Relaxed structures: Ti3CrCN3

The amount of Sn in Ti3CrCN3 was varied, by putting it in place of one Ti atom (site 1 of 3) in cells of 32 and 16 atoms. In each cell the atoms and the lattice relaxed.

Ti3CrCN3 (R3m), spin-polarized, relaxed in r2SCAN (VASP):
{"group": "R3m", "cell": {"a": 3.01, "c": 29.19}, "sites": [["C", "3a", 0, 0, 0.3742], ["Cr", "3a", 0, 0, 0.2499], ["N", "3a", 0, 0, 0.1271], ["N", "3a", 0, 0, 0.6223], ["N", "3a", 0, 0, 0.876], ["Ti", "3a", 0, 0, 0.5012], ["Ti", "3a", 0, 0, 0.75], ["Ti", "3a", 0, 0, 0.9995]]}

Sn substituting for Ti (site 1 of 3) in Ti3CrCN3 (R3m), 8.33% Sn, spin-polarized, relaxed in PBEsol (our DFT code):
{"group": "R3m", "cell": {"a": 6.009, "c": 28.888}, "sites": [["C", "3a", 0, 0, 0.3741], ["C", "9b", 0.0117, 0.5058, 0.3755], ["Cr", "3a", 0, 0, 0.2463], ["Cr", "9b", 0.0048, 0.5024, 0.247], ["N", "3a", 0, 0, 0.1276], ["N", "3a", 0, 0, 0.6213], ["N", "3a", 0, 0, 0.8769], ["N", "9b", 0.0009, 0.5005, 0.877], ["N", "9b", 0.0009, 0.5005, 0.1277], ["N", "9b", 0.167, 0.3339, 0.9533], ["Sn", "3a", 0, 0, 0], ["Ti", "3a", 0, 0, 0.5027], ["Ti", "3a", 0, 0, 0.752], ["Ti", "9b", 0.1669, 0.3339, 0.8363], ["Ti", "9b", 0.1673, 0.3346, 0.3317], ["Ti", "9b", 0.1686, 0.3373, 0.0845]]}

Sn substituting for Ti (site 1 of 3) in Ti3CrCN3 (R3m), 8.33% Sn, spin-polarized, relaxed in r2SCAN (VASP):
{"group": "R3m", "cell": {"a": 6.055, "c": 29.428}, "sites": [["C", "3a", 0, 0, 0.3744], ["C", "9b", 0.0095, 0.5047, 0.3754], ["Cr", "3a", 0, 0, 0.248], ["Cr", "9b", 0.0031, 0.5016, 0.2485], ["N", "3a", 0, 0, 0.1273], ["N", "3a", 0, 0, 0.6222], ["N", "3a", 0, 0, 0.8755], ["N", "9b", 0.0003, 0.5001, 0.1272], ["N", "9b", 0.0007, 0.5004, 0.8758], ["N", "9b", 0.1672, 0.3344, 0.9543], ["Sn", "3a", 0, 0, 0.9999], ["Ti", "3a", 0, 0, 0.5006], ["Ti", "3a", 0, 0, 0.752], ["Ti", "9b", 0.0001, 0.5001, 0.5009], ["Ti", "9b", 0.1678, 0.3356, 0.3336], ["Ti", "9b", 0.1688, 0.3376, 0.0843]]}

Sn substituting for Ti (site 1 of 3) in Ti3CrCN3 (R3m), 16.7% Sn, spin-polarized, relaxed in PBEsol (our DFT code):
16
Lattice="-3.0209 0 0 1.5104 -2.6162 0 0 1.7441 19.4761" pbc="T T T"
Sn 0 0 0.002
N -1.51 -0.872 1.476
Cr 0 -1.744 2.743
N 0 0 3.712
Ti -1.51 -0.872 4.898
N 0 -1.744 6.112
Ti 0 0 7.369
C -1.51 -0.872 8.578
Ti -1.51 0.872 9.798
N 0 0 11.035
Cr -1.51 -0.872 12.11
N -1.51 0.872 13.243
Ti 0 0 14.442
N -1.51 -0.872 15.624
Ti -1.51 0.872 16.812
C 0 0 18.118

Sn substituting for Ti (site 1 of 3) in Ti3CrCN3 (R3m), 16.7% Sn, spin-polarized, relaxed in r2SCAN (VASP):
16
Lattice="-3.0471 0 0 1.5235 -2.6388 0 0 1.7592 19.7556" pbc="T T T"
N -1.524 -0.88 1.454
Cr 0 -1.759 2.686
N 0 0 3.786
Ti -1.524 -0.88 4.998
N 0 -1.759 6.195
Ti 0 0 7.467
C -1.524 -0.88 8.692
Ti -1.524 0.88 9.902
N 0 0 11.169
Cr -1.524 -0.88 12.299
N -1.524 0.88 13.473
Ti 0 0 14.708
N -1.524 -0.88 15.879
Ti -1.524 0.88 17.073
C 0 0 18.41
Sn -1.524 -0.88 19.734
